Cubic VAl3N from first principles

This crystal was built from VFe3N (Pm-3m; itself made from Fe3NiN by substitution) by replacing Fe by Al.

Structure relaxed by PBE in the program VASP. Also run on that structure: LAK (VASP). Relaxed separately: the machine-learned potential SevenNet-l3i5.

Computing times, on virtual CPUs of a shared server
Method | k-points | One run
PBE (VASP) | 10×10×10 | 2.5 min on 1 CPU
LAK (VASP) | 10×10×10 | 16 min on 1 CPU
SevenNet-l3i5 | n/a | under 1 s on 1 CPU
One run is the wall time to compute the 5-atom cell from scratch, at fixed geometry with those k-points, plus any analysis of its bands, orbitals and charges, which differs between methods.

A machine-learned potential finds that this structure, once disturbed, distorts and gains at least 294 meV per atom. The density of states is a broadened average over interpolated bands, and can be 20% or more from the value at the Fermi level itself. Bulk VAl3N was computed with parallel spins. At its relaxed geometry under PBE, the lower of two antiparallel starts ends within 15 meV per magnetic atom, so the true order is left open.

The crystal is cubic (Pm-3m). Its primitive cell in JSON:
{"lattice_angstrom": [[4.0212, 0.0, 0.0], [0.0, 4.0212, 0.0], [0.0, 0.0, 4.0212]], "species": ["N", "V", "Al", "Al", "Al"], "fractional": [[0.5, 0.5, 0.5], [0.0, 0.0, 0.0], [0.0, 0.5, 0.5], [0.5, 0.0, 0.5], [0.5, 0.5, 0.0]]}

At 0 K, SevenNet-l3i5 finds it unstable, with imaginary vibration at the zone centre (down to 119i cm⁻¹). In PBE it is unstable against its elements.

Property | Method and value
Formation energy (eV/atom) | PBE gives 0.044, SevenNet-l3i5 gives 0.129
Spin moment per atom (μB) | PBE gives 0.20, LAK gives 0.20
Volume per atom (Å³) | PBE gives 13.01, SevenNet-l3i5 gives 12.89
Bulk modulus (GPa) | SevenNet-l3i5 gives 94
Density of states at E_F (states/eV per atom) | PBE gives 0.79, LAK gives 0.69

It has no band gap in PBE, and the states at the Fermi level are mainly V d.